Relaxed structures: WMoSeTe3

Hydrostatic pressure was applied to WMoSeTe3. The atoms and the lattice relaxed at each pressure.

WMoSeTe3 (P3m1), at 1 GPa, relaxed in rev-vdW-DF2 (VASP):
{"group": "P3m1", "cell": {"a": 3.462, "c": 13.604}, "sites": [["Mo", "1c", "2/3", "1/3", 0.7394], ["Se", "1a", 0, 0, 0.6214], ["Te", "1a", 0, 0, 0.8756], ["Te", "1c", "2/3", "1/3", 0.1186], ["Te", "1c", "2/3", "1/3", 0.3906], ["W", "1a", 0, 0, 0.2545]]}

WMoSeTe3 (P3m1), at 2 GPa, relaxed in rev-vdW-DF2 (VASP):
{"group": "P3m1", "cell": {"a": 3.448, "c": 13.454}, "sites": [["Mo", "1c", "2/3", "1/3", 0.7392], ["Se", "1a", 0, 0, 0.6199], ["Te", "1a", 0, 0, 0.8771], ["Te", "1c", "2/3", "1/3", 0.117], ["Te", "1c", "2/3", "1/3", 0.3923], ["W", "1a", 0, 0, 0.2545]]}

WMoSeTe3 (P3m1), at 3 GPa, relaxed in rev-vdW-DF2 (VASP):
{"group": "P3m1", "cell": {"a": 3.434, "c": 13.335}, "sites": [["Mo", "1c", "2/3", "1/3", 0.7393], ["Se", "1a", 0, 0, 0.6187], ["Te", "1a", 0, 0, 0.8785], ["Te", "1c", "2/3", "1/3", 0.1155], ["Te", "1c", "2/3", "1/3", 0.3936], ["W", "1a", 0, 0, 0.2544]]}
